Relaxed structures: Y2RuIr3Ga4

One point defect at a time was put into Y2RuIr3Ga4: Ir-on-Ga antisite (site 1 of 3); Ga vacancy (site 2 of 3). The perfect cell has 30 atoms. Its lattice was held, and the atoms relaxed.

Y2RuIr3Ga4 (P-4m2), relaxed in r2SCAN:
{"group": "P-4m2", "cell": {"a": 4.294, "c": 9.777}, "sites": [["Ga", "1c", 0.5, 0.5, 0.5], ["Ga", "1d", 0, 0, 0.5], ["Ga", "2g", 0, 0.5, 0.1235], ["Ir", "1b", 0.5, 0.5, 0], ["Ir", "2g", 0, 0.5, 0.3717], ["Ru", "1a", 0, 0, 0], ["Y", "2g", 0, 0.5, 0.772]]}

Y2RuIr3Ga4 (P-4m2), relaxed in PBEsol:
{"group": "P-4m2", "cell": {"a": 4.209, "c": 9.988}, "sites": [["Ga", "1c", 0.5, 0.5, 0.5], ["Ga", "1d", 0, 0, 0.5], ["Ga", "2g", 0, 0.5, 0.1268], ["Ir", "1b", 0.5, 0.5, 0], ["Ir", "2g", 0, 0.5, 0.3688], ["Ru", "1a", 0, 0, 0], ["Y", "2g", 0, 0.5, 0.7675]]}

A neutral Ir-on-Ga antisite (site 1 of 3) in Y2RuIr3Ga4 (P-4m2), 30-atom cell, relaxed in r2SCAN:
{"group": "C222", "cell": {"a": 6.073, "b": 18.218, "c": 9.777}, "sites": [["Ga", "2c", 0, 0.5, 0.5], ["Ga", "4h", 0, 0.1631, 0.5], ["Ga", "4h", 0, 0.3347, 0.5], ["Ga", "4k", 0.25, 0.25, 0.8716], ["Ga", "8l", 0.2489, 0.4151, 0.1206], ["Ir", "2a", 0, 0, 0], ["Ir", "2d", 0, 0, 0.5], ["Ir", "4g", 0, 0.331, 0], ["Ir", "4k", 0.25, 0.25, 0.6234], ["Ir", "8l", 0.2426, 0.4161, 0.3671], ["Ru", "2b", 0, 0.5, 0], ["Ru", "4g", 0, 0.1686, 0], ["Y", "4k", 0.25, 0.25, 0.2338], ["Y", "8l", 0.2448, 0.4176, 0.7697]]}

A neutral Ir-on-Ga antisite (site 1 of 3) in Y2RuIr3Ga4 (P-4m2), 30-atom cell, relaxed in PBEsol:
{"group": "C222", "cell": {"a": 5.953, "b": 17.857, "c": 9.988}, "sites": [["Ga", "2c", 0, 0.5, 0.5], ["Ga", "4h", 0, 0.1611, 0.5], ["Ga", "4h", 0, 0.3361, 0.5], ["Ga", "4k", 0.25, 0.25, 0.8638], ["Ga", "8l", 0.2491, 0.4139, 0.1223], ["Ir", "2a", 0, 0, 0], ["Ir", "2d", 0, 0, 0.5], ["Ir", "4g", 0, 0.329, 0], ["Ir", "4k", 0.25, 0.25, 0.6228], ["Ir", "8l", 0.2423, 0.4172, 0.3624], ["Ru", "2b", 0, 0.5, 0], ["Ru", "4g", 0, 0.1705, 0], ["Y", "4k", 0.25, 0.25, 0.2427], ["Y", "8l", 0.2439, 0.4182, 0.7679]]}

A neutral Ga vacancy (site 2 of 3) in Y2RuIr3Ga4 (P-4m2), 30-atom cell, relaxed in r2SCAN:
{"group": "C222", "cell": {"a": 6.073, "b": 18.218, "c": 9.777}, "sites": [["Ga", "2c", 0, 0.5, 0.5], ["Ga", "4h", 0, 0.1686, 0.5], ["Ga", "4h", 0, 0.3447, 0.5], ["Ga", "4k", 0.25, 0.25, 0.1196], ["Ga", "8l", 0.2477, 0.0804, 0.8552], ["Ir", "2b", 0, 0.5, 0], ["Ir", "4g", 0, 0.1616, 0], ["Ir", "4k", 0.25, 0.25, 0.374], ["Ir", "8l", 0.1729, 0.0575, 0.5985], ["Ru", "2a", 0, 0, 0], ["Ru", "4g", 0, 0.3394, 0], ["Y", "4k", 0.25, 0.25, 0.7718], ["Y", "8l", 0.2493, 0.0842, 0.2366]]}

A neutral Ga vacancy (site 2 of 3) in Y2RuIr3Ga4 (P-4m2), 30-atom cell, relaxed in PBEsol:
{"group": "C222", "cell": {"a": 5.953, "b": 17.857, "c": 9.988}, "sites": [["Ga", "2c", 0, 0.5, 0.5], ["Ga", "4h", 0, 0.1721, 0.5], ["Ga", "4h", 0, 0.3425, 0.5], ["Ga", "4k", 0.25, 0.25, 0.1147], ["Ga", "8l", 0.2458, 0.0787, 0.8469], ["Ir", "2b", 0, 0.5, 0], ["Ir", "4g", 0, 0.1574, 0], ["Ir", "4k", 0.25, 0.25, 0.3636], ["Ir", "8l", 0.1682, 0.0577, 0.5981], ["Ru", "2a", 0, 0, 0], ["Ru", "4g", 0, 0.3441, 0], ["Y", "4k", 0.25, 0.25, 0.7721], ["Y", "8l", 0.2462, 0.4134, 0.2436]]}
